Computed properties of Ta2NbCo6Cu3 (Immm)

This crystal was built from NbCo2Al (Fm-3m) by replacing Al by Cu, then replacing 66.7% of the Nb by Ta in an ordered pattern.

We optimised the atoms and lattice with plane-wave PBEsol, keeping the symmetry. For comparison we relaxed it with the hybrid HSE06, the machine-learned potential PET-OMat-S and r2SCAN.

Computing times, on virtual CPUs of a shared AMD EPYC server
Method | k-points | One run
PBEsol | 8×8×8 | 86 s on 1 CPU
r2SCAN | 8×8×8 | 1.7 min on 1 CPU
HSE06 | 8×8×8 | 70 s on 16 CPUs
PET-OMat-S | n/a | under 1 s on 1 CPU
One run is the wall time to compute the 12-atom cell from scratch, at fixed geometry with those k-points, plus any analysis of its bands, orbitals and charges, which differs between methods.

The properties listed below are for a state with no moment on Co. HSE06 tends to make a metal's bands too wide and its moments too large, so a GGA is often nearer to measurement. The density of states is a broadened average over interpolated bands, and can be 20% or more from the value at the Fermi level itself.

Property | PBEsol | HSE06 | PET-OMat-S | r2SCAN
Formation energy (eV/atom) | −0.125 | 0.206 | −0.092 | 0.002
Volume per atom (Å³) | 12.02 | 12.10 | 12.51 | 12.15
Bulk modulus (GPa) | 240 | n/a | 208 | 237
Density of states within 0.4 eV of E_F (states/eV per atom) | 0.56 | 0.22 | n/a | 0.46
Shear modulus (GPa) | 62 | n/a | 56 | 74
Debye temperature from elasticity (K) | 340 | n/a | 327 | 371

It has no band gap in PBEsol, and the states at the Fermi level are mainly Co d. It has none in HSE06 either.

At 0 K, PBEsol finds no imaginary vibration at the zone centre.

{"space_group": "Immm (No. 71)", "abc_angstrom": [4.075, 5.797, 12.215], "angles": [90, 90, 90], "sites": [["Cu", "2b", 0.5, 0, 0], ["Cu", "4j", 0, 0.5, 0.1668], ["Co", "8l", 0, 0.2501, 0.3333], ["Co", "4g", 0, 0.2499, 0], ["Ta", "4i", 0, 0, 0.1666], ["Nb", "2c", 0, 0, 0.5]]}